Relaxed structures: CaGe2O5

In CaGe2O5, every Ge atom was replaced by Si or Sn. Each began in the structure of CaGe2O5, and the atoms and the lattice relaxed within its symmetry.

CaGe2O5 (C2/c), relaxed in MS1 (VASP):
{"group": "C2/c", "cell": {"a": 6.603, "b": 8.848, "c": 6.893, "beta": 113.25}, "sites": [["Ca", "4e", 0, 0.3292, 0.75], ["Ge", "4a", 0, 0, 0], ["Ge", "4e", 0, 0.316, 0.25], ["O", "4e", 0, 0.0675, 0.75], ["O", "8f", 0.1035, 0.2028, 0.1009], ["O", "8f", 0.1929, 0.4408, 0.4252]]}

CaSi2O5 (C2/c), relaxed in r2SCAN (our DFT code):
{"group": "C2/c", "cell": {"a": 6.355, "b": 8.393, "c": 6.561, "beta": 113.35}, "sites": [["Ca", "4e", 0, 0.3286, 0.75], ["O", "4e", 0, 0.0593, 0.75], ["O", "8f", 0.0958, 0.2003, 0.1037], ["O", "8f", 0.1977, 0.4332, 0.4129], ["Si", "4a", 0, 0, 0], ["Si", "4e", 0, 0.3142, 0.25]]}

CaSi2O5 (C2/c), relaxed in MS1 (VASP):
{"group": "C2/c", "cell": {"a": 6.401, "b": 8.443, "c": 6.594, "beta": 113.52}, "sites": [["Ca", "4e", 0, 0.3291, 0.75], ["O", "4e", 0, 0.0588, 0.75], ["O", "8f", 0.0948, 0.1999, 0.1035], ["O", "8f", 0.1978, 0.4325, 0.4113], ["Si", "4a", 0, 0, 0], ["Si", "4e", 0, 0.3134, 0.25]]}

CaSi2O5 (C2/c), relaxed in r2SCAN+D3(BJ)-ATM (our DFT code):
{"group": "C2/c", "cell": {"a": 6.332, "b": 8.378, "c": 6.544, "beta": 113.23}, "sites": [["Ca", "4e", 0, 0.329, 0.75], ["O", "4e", 0, 0.0596, 0.75], ["O", "8f", 0.0965, 0.2002, 0.1039], ["O", "8f", 0.1975, 0.433, 0.4141], ["Si", "4a", 0, 0, 0], ["Si", "4e", 0, 0.3142, 0.25]]}

CaSn2O5 (C2/c), unstable to distortion according to a learned potential, relaxed in r2SCAN (our DFT code):
{"group": "C2/c", "cell": {"a": 6.896, "b": 9.469, "c": 7.464, "beta": 113.18}, "sites": [["Ca", "4e", 0, 0.3228, 0.75], ["O", "4e", 0, 0.0808, 0.75], ["O", "8f", 0.116, 0.2024, 0.1028], ["O", "8f", 0.1871, 0.4529, 0.4367], ["Sn", "4a", 0, 0, 0], ["Sn", "4e", 0, 0.3202, 0.25]]}

CaSn2O5 (C2/c), unstable to distortion according to a learned potential, relaxed in MS1 (VASP):
{"group": "C2/c", "cell": {"a": 6.989, "b": 9.519, "c": 7.545, "beta": 113.67}, "sites": [["Ca", "4e", 0, 0.3225, 0.75], ["O", "4e", 0, 0.0787, 0.75], ["O", "8f", 0.1131, 0.2033, 0.0997], ["O", "8f", 0.188, 0.4546, 0.4327], ["Sn", "4a", 0, 0, 0], ["Sn", "4e", 0, 0.3195, 0.25]]}

CaSn2O5 (C2/c), unstable to distortion according to a learned potential, relaxed in r2SCAN+D3(BJ)-ATM (our DFT code):
{"group": "C2/c", "cell": {"a": 6.852, "b": 9.456, "c": 7.431, "beta": 112.9}, "sites": [["Ca", "4e", 0, 0.324, 0.75], ["O", "4e", 0, 0.0818, 0.75], ["O", "8f", 0.1178, 0.2017, 0.1037], ["O", "8f", 0.1863, 0.4519, 0.4394], ["Sn", "4a", 0, 0, 0], ["Sn", "4e", 0, 0.3202, 0.25]]}

CaSi2O5 (C2/c), held on the lattice of CaGe2O5, relaxed in r2SCAN (our DFT code):
{"group": "C2/c", "cell": {"a": 6.558, "b": 8.787, "c": 6.886, "beta": 113.2}, "sites": [["Ca", "4e", 0, 0.3233, 0.75], ["O", "4e", 0, 0.0554, 0.75], ["O", "8f", 0.085, 0.2013, 0.1012], ["O", "8f", 0.1968, 0.4343, 0.3983], ["Si", "4a", 0, 0, 0], ["Si", "4e", 0, 0.3155, 0.25]]}

CaSi2O5 (C2/c), held on the lattice of CaGe2O5, relaxed in MS1 (VASP):
{"group": "C2/c", "cell": {"a": 6.602, "b": 8.848, "c": 6.893, "beta": 113.24}, "sites": [["Ca", "4e", 0, 0.3237, 0.75], ["O", "4e", 0, 0.0551, 0.75], ["O", "8f", 0.0845, 0.2011, 0.101], ["O", "8f", 0.1963, 0.4338, 0.3974], ["Si", "4a", 0, 0, 0], ["Si", "4e", 0, 0.315, 0.25]]}

CaSi2O5 (C2/c), held on the lattice of CaGe2O5, relaxed in r2SCAN+D3(BJ)-ATM (our DFT code):
{"group": "C2/c", "cell": {"a": 6.533, "b": 8.772, "c": 6.866, "beta": 113.07}, "sites": [["Ca", "4e", 0, 0.3236, 0.75], ["O", "4e", 0, 0.0556, 0.75], ["O", "8f", 0.0858, 0.2013, 0.1013], ["O", "8f", 0.1967, 0.4342, 0.3994], ["Si", "4a", 0, 0, 0], ["Si", "4e", 0, 0.3154, 0.25]]}
